Relaxed structures: GeGaSbSe

In GeGaSbSe, a fraction x of the Se atoms was replaced by S. Every composition used one cell of 12 atoms with 3 of these sites, and the atoms and the lattice relaxed.

GeGaSbSe (P3m1), relaxed in vdW-DF3-opt2 (Quantum ESPRESSO):
{"group": "P3m1", "cell": {"a": 4.015, "c": 7.741}, "sites": [["Ga", "1a", 0, 0, 0.0134], ["Ge", "1a", 0, 0, 0.6984], ["Sb", "1b", "1/3", "2/3", 0.5351], ["Se", "1c", "2/3", "1/3", 0.1494]]}

GeGaSbSe (P3m1), relaxed in r2SCAN+D3(BJ)-ATM (our DFT code):
{"group": "P3m1", "cell": {"a": 3.958, "c": 8.103}, "sites": [["Ga", "1a", 0, 0, 0.9949], ["Ge", "1a", 0, 0, 0.2931], ["Sb", "1c", "2/3", "1/3", 0.4495], ["Se", "1b", "1/3", "2/3", 0.8661]]}

GeGaSbSe (P3m1), relaxed in LDA (SIESTA) (doubtful: it relaxed to a cell whose proportions differ from the given one's by over 8%):
{"group": "P3m1", "cell": {"a": 3.997, "c": 7.421}, "sites": [["Ga", "1a", 0, 0, 0.019], ["Ge", "1a", 0, 0, 0.6939], ["Sb", "1c", "2/3", "1/3", 0.5248], ["Se", "1b", "1/3", "2/3", 0.1587]]}

Ge3Ga3Sb3Se2S (P31m), relaxed in rVV10 (our DFT code):
{"group": "P31m", "cell": {"a": 7.03, "c": 7.755}, "sites": [["Ga", "3c", 0, 0.3259, 0.9822], ["Ge", "3c", 0, 0.3333, 0.3018], ["S", "1a", 0, 0, 0.8671], ["Sb", "3c", 0, 0.667, 0.4663], ["Se", "2b", "1/3", "2/3", 0.8464]]}

Ge3Ga3Sb3Se2S (P31m), relaxed in PBEsol+D3(BJ) (GPAW) (doubtful: it relaxed to a cell whose proportions differ from the given one's by over 8%):
{"group": "P31m", "cell": {"a": 6.823, "c": 7.292}, "sites": [["Ga", "3c", 0, 0.3264, 0.9761], ["Ge", "3c", 0, 0.3339, 0.3075], ["S", "1a", 0, 0, 0.8522], ["Sb", "3c", 0, 0.6676, 0.4804], ["Se", "2b", "1/3", "2/3", 0.8333]]}

Ge3Ga3Sb3Se2S (P31m), relaxed in vdW-DF3-opt2 (Quantum ESPRESSO):
{"group": "P31m", "cell": {"a": 6.906, "c": 7.717}, "sites": [["Ga", "3c", 0, 0.3264, 0.9842], ["Ge", "3c", 0, 0.3334, 0.3002], ["S", "1a", 0, 0, 0.867], ["Sb", "3c", 0, 0.6671, 0.4654], ["Se", "2b", "1/3", "2/3", 0.8472]]}

Ge3Ga3Sb3Se2S (P31m), relaxed in r2SCAN+D3(BJ)-ATM (our DFT code):
{"group": "P31m", "cell": {"a": 6.81, "c": 8.07}, "sites": [["Ga", "3c", 0, 0.3266, 0.9925], ["Ge", "3c", 0, 0.3332, 0.2919], ["S", "1a", 0, 0, 0.8815], ["Sb", "3c", 0, 0.6668, 0.4502], ["Se", "2b", "1/3", "2/3", 0.8628]]}

Ge3Ga3Sb3Se2S (P31m), relaxed in HSE06+D3(BJ) (our DFT code):
{"group": "P31m", "cell": {"a": 6.749, "c": 7.73}, "sites": [["Ga", "3c", 0, 0.3268, 0.9864], ["Ge", "3c", 0, 0.3337, 0.2976], ["S", "1a", 0, 0, 0.8701], ["Sb", "3c", 0, 0.6674, 0.4627], ["Se", "2b", "1/3", "2/3", 0.8504]]}

Ge3Ga3Sb3Se2S (P31m), relaxed in LDA (SIESTA) (doubtful: it relaxed to a cell whose proportions differ from the given one's by over 8%):
{"group": "P31m", "cell": {"a": 6.873, "c": 7.397}, "sites": [["Ga", "3c", 0, 0.3245, 0.9785], ["Ge", "3c", 0, 0.3333, 0.3047], ["S", "1a", 0, 0, 0.8548], ["Sb", "3c", 0, 0.667, 0.4761], ["Se", "2b", "1/3", "2/3", 0.8392]]}

Ge3Ga3Sb3SeS2 (P31m), relaxed in rVV10 (our DFT code):
{"group": "P31m", "cell": {"a": 6.981, "c": 7.72}, "sites": [["Ga", "3c", 0, 0.3405, 0.9795], ["Ge", "3c", 0, 0.3333, 0.3005], ["S", "2b", "1/3", "2/3", 0.8635], ["Sb", "3c", 0, 0.6662, 0.4671], ["Se", "1a", 0, 0, 0.8425]]}

Ge3Ga3Sb3SeS2 (P31m), relaxed in PBEsol+D3(BJ) (GPAW) (doubtful: it relaxed to a cell whose proportions differ from the given one's by over 8%):
{"group": "P31m", "cell": {"a": 6.775, "c": 7.275}, "sites": [["Ga", "3c", 0, 0.3401, 0.9738], ["Ge", "3c", 0, 0.3326, 0.3059], ["S", "2b", "1/3", "2/3", 0.8494], ["Sb", "3c", 0, 0.6656, 0.481], ["Se", "1a", 0, 0, 0.8299]]}

Ge3Ga3Sb3SeS2 (P31m), relaxed in vdW-DF3-opt2 (Quantum ESPRESSO):
{"group": "P31m", "cell": {"a": 6.859, "c": 7.676}, "sites": [["Ga", "3c", 0, 0.3401, 0.9814], ["Ge", "3c", 0, 0.3331, 0.2991], ["S", "2b", "1/3", "2/3", 0.8634], ["Sb", "3c", 0, 0.6661, 0.4665], ["Se", "1a", 0, 0, 0.843]]}

Ge3Ga3Sb3SeS2 (P31m), relaxed in r2SCAN+D3(BJ)-ATM (our DFT code):
{"group": "P31m", "cell": {"a": 6.767, "c": 8.023}, "sites": [["Ga", "3c", 0, 0.3398, 0.9898], ["Ge", "3c", 0, 0.3333, 0.291], ["S", "2b", "1/3", "2/3", 0.8779], ["Sb", "3c", 0, 0.6664, 0.4513], ["Se", "1a", 0, 0, 0.8587]]}

Ge3Ga3Sb3SeS2 (P31m), relaxed in HSE06+D3(BJ) (our DFT code):
{"group": "P31m", "cell": {"a": 6.707, "c": 7.7}, "sites": [["Ga", "3c", 0, 0.3397, 0.9838], ["Ge", "3c", 0, 0.3328, 0.2963], ["S", "2b", "1/3", "2/3", 0.8668], ["Sb", "3c", 0, 0.6658, 0.4634], ["Se", "1a", 0, 0, 0.8467]]}

GeGaSbS (P3m1), relaxed in r2SCAN+D3(BJ) (our DFT code):
{"group": "P3m1", "cell": {"a": 3.88, "c": 7.907}, "sites": [["Ga", "1a", 0, 0, 0.9858], ["Ge", "1a", 0, 0, 0.2911], ["S", "1c", "2/3", "1/3", 0.8717], ["Sb", "1b", "1/3", "2/3", 0.455]]}

GeGaSbS (P3m1), relaxed in rVV10 (our DFT code):
{"group": "P3m1", "cell": {"a": 4.004, "c": 7.669}, "sites": [["Ga", "1a", 0, 0, 0.0236], ["Ge", "1a", 0, 0, 0.7004], ["S", "1b", "1/3", "2/3", 0.141], ["Sb", "1c", "2/3", "1/3", 0.5315]]}

GeGaSbS (P3m1), relaxed in PBEsol+D3(BJ) (GPAW) (doubtful: it relaxed to a cell whose proportions differ from the given one's by over 8%):
{"group": "P3m1", "cell": {"a": 3.886, "c": 7.237}, "sites": [["Ga", "1a", 0, 0, 0.971], ["Ge", "1a", 0, 0, 0.3049], ["S", "1c", "2/3", "1/3", 0.8454], ["Sb", "1b", "1/3", "2/3", 0.4823]]}

GeGaSbS (P3m1), relaxed in vdW-DF3-opt2 (Quantum ESPRESSO):
{"group": "P3m1", "cell": {"a": 3.934, "c": 7.63}, "sites": [["Ga", "1a", 0, 0, 0.9786], ["Ge", "1a", 0, 0, 0.2981], ["S", "1b", "1/3", "2/3", 0.8591], ["Sb", "1c", "2/3", "1/3", 0.4678]]}

GeGaSbS (P3m1), relaxed in r2SCAN+D3(BJ)-ATM (our DFT code):
{"group": "P3m1", "cell": {"a": 3.883, "c": 7.963}, "sites": [["Ga", "1a", 0, 0, 0.9868], ["Ge", "1a", 0, 0, 0.2903], ["S", "1b", "1/3", "2/3", 0.8735], ["Sb", "1c", "2/3", "1/3", 0.453]]}

GeGaSbS (P3m1), relaxed in HSE06+D3(BJ) (our DFT code):
{"group": "P3m1", "cell": {"a": 3.849, "c": 7.657}, "sites": [["Ga", "1a", 0, 0, 0.019], ["Ge", "1a", 0, 0, 0.7047], ["S", "1b", "1/3", "2/3", 0.1371], ["Sb", "1c", "2/3", "1/3", 0.5355]]}
